Relaxed structures: SnS2

In a sheet of SnS2, one S atom in 24 was replaced by O or Sb. All runs used one cell of 36 atoms, in which the atoms and the in-plane lattice relaxed.

O substituting for S in a sheet of SnS2, 1 in 24, relaxed in r2SCAN (VASP):
36
Lattice="10.9393 -6.3158 0 0 12.6317 0 0 0 16.0863" pbc="T T F"
S 10.893 -4.184 6.511
S 3.693 2.132 6.511
S 1.823 11.526 6.511
S 5.471 -1.053 6.606
S 9.106 -1.039 6.63
S 7.31 2.107 6.63
S 10.933 2.09 6.63
S 1.823 5.265 6.606
S 5.48 5.277 6.63
S 9.115 5.263 6.606
S 3.653 8.406 6.63
S 7.276 8.423 6.63
Sn 0.085 0.049 7.98
Sn 3.561 0.049 7.98
Sn 1.823 3.059 7.98
Sn 9.111 -3.155 8.063
Sn 5.451 -3.137 8.098
Sn 7.265 0.006 8.098
Sn 5.475 3.161 8.063
Sn 9.135 3.179 8.098
Sn 0.009 6.289 8.098
Sn 3.637 6.289 8.098
Sn 7.321 6.321 8.098
Sn 1.823 9.468 8.063
O 1.823 1.053 8.773
S 9.218 -5.258 9.518
S 3.591 -2.02 9.518
S 5.368 1.058 9.518
S 0.046 4.12 9.518
S 3.6 4.12 9.518
S 0.055 10.612 9.518
S 7.29 -2.104 9.564
S 9.116 1.053 9.567
S 7.295 4.212 9.564
S 1.823 7.366 9.564
S 5.47 7.368 9.567

O substituting for S in a sheet of SnS2, 1 in 24, relaxed in PBEsol (VASP):
36
Lattice="10.8679 -6.2746 0 0 12.5491 0 0 0 16.0863" pbc="T T F"
S 10.819 -4.155 6.501
S 3.672 2.12 6.501
S 1.811 11.447 6.501
S 5.436 -1.047 6.594
S 9.045 -1.029 6.617
S 7.265 2.093 6.617
S 10.86 2.073 6.617
S 1.811 5.231 6.594
S 5.446 5.245 6.617
S 9.054 5.228 6.594
S 3.631 8.348 6.617
S 7.225 8.368 6.617
Sn 0.08 0.046 7.98
Sn 3.542 0.046 7.98
Sn 1.811 3.045 7.98
Sn 5.415 -3.117 8.099
Sn 9.049 -3.133 8.061
Sn 7.218 0.006 8.099
Sn 5.441 3.141 8.061
Sn 9.076 3.158 8.099
Sn 0.008 6.248 8.099
Sn 3.614 6.248 8.099
Sn 7.273 6.281 8.099
Sn 1.811 9.403 8.061
O 1.811 1.046 8.796
S 9.156 -5.224 9.529
S 3.568 -2.008 9.529
S 5.334 1.051 9.529
S 0.045 4.094 9.529
S 3.577 4.094 9.529
S 0.054 10.541 9.529
S 7.244 -2.091 9.575
S 9.057 1.046 9.579
S 7.246 4.183 9.575
S 1.811 7.319 9.575
S 5.434 7.32 9.579

Sb substituting for S in a sheet of SnS2, 1 in 24, spin-polarized, relaxed in r2SCAN (VASP):
36
Lattice="11.0441 -6.3763 0 0 12.7526 0 0 0 16.0863" pbc="T T F"
S 7.359 -4.248 6.563
S 11.027 -4.241 6.555
S 5.505 -1.053 6.581
S 9.199 -1.061 6.563
S 3.699 2.136 6.555
S 7.367 2.129 6.563
S 1.841 5.294 6.581
S 5.527 5.315 6.563
S 9.22 5.323 6.581
S 0.001 8.497 6.563
S 3.681 8.497 6.563
S 1.841 11.67 6.555
Sn 9.202 -3.188 8.029
Sn 3.691 -0.006 8.025
Sn 7.375 0.002 8.027
Sn 11.037 0.009 8.027
Sn 1.841 3.2 8.025
Sn 5.523 3.189 8.029
Sn 9.199 3.177 8.027
Sn 3.689 6.386 8.027
Sn 7.351 6.378 8.027
Sn 11.034 6.37 8.025
Sn 1.841 9.563 8.029
Sn 5.526 9.553 8.027
S 7.355 -2.121 9.48
S 11.004 -2.086 9.501
S 5.576 1.078 9.501
S 9.203 1.063 9.491
S 11.03 4.197 9.501
S 3.721 4.29 9.501
S 7.37 4.255 9.48
S 1.841 7.43 9.48
S 5.522 7.439 9.491
S 9.15 7.454 9.501
S 3.695 10.573 9.501
Sb 1.841 1.063 10.017

Sb substituting for S in a sheet of SnS2, 1 in 24, spin-polarized, relaxed in PBEsol (VASP):
36
Lattice="10.9584 -6.3268 0 0 12.6537 0 0 0 16.0863" pbc="T T F"
S 10.933 -4.203 6.521
S 3.679 2.124 6.521
S 1.826 11.569 6.521
S 7.302 -4.216 6.559
S 9.129 -1.052 6.559
S 5.469 -1.049 6.567
S 7.309 2.111 6.559
S 1.826 5.261 6.567
S 5.482 5.275 6.559
S 9.142 5.278 6.567
S 0 8.432 6.559
S 3.653 8.432 6.559
Sn 9.135 -3.165 8.033
Sn 3.656 -0.002 8.002
Sn 7.317 0.001 8.037
Sn 10.952 0.009 8.037
Sn 1.826 3.168 8.002
Sn 5.476 3.162 8.033
Sn 9.127 3.153 8.037
Sn 3.659 6.336 8.037
Sn 7.295 6.328 8.037
Sn 10.955 6.325 8.002
Sn 1.826 9.494 8.033
Sn 5.484 9.48 8.037
S 7.301 -2.106 9.501
S 10.93 -2.081 9.514
S 5.517 1.065 9.514
S 9.132 1.054 9.516
S 3.681 4.246 9.514
S 7.311 4.221 9.501
S 10.948 4.179 9.514
S 1.826 7.376 9.501
S 5.479 7.381 9.516
S 9.094 7.392 9.514
S 3.663 10.506 9.514
Sb 1.826 1.054 9.992
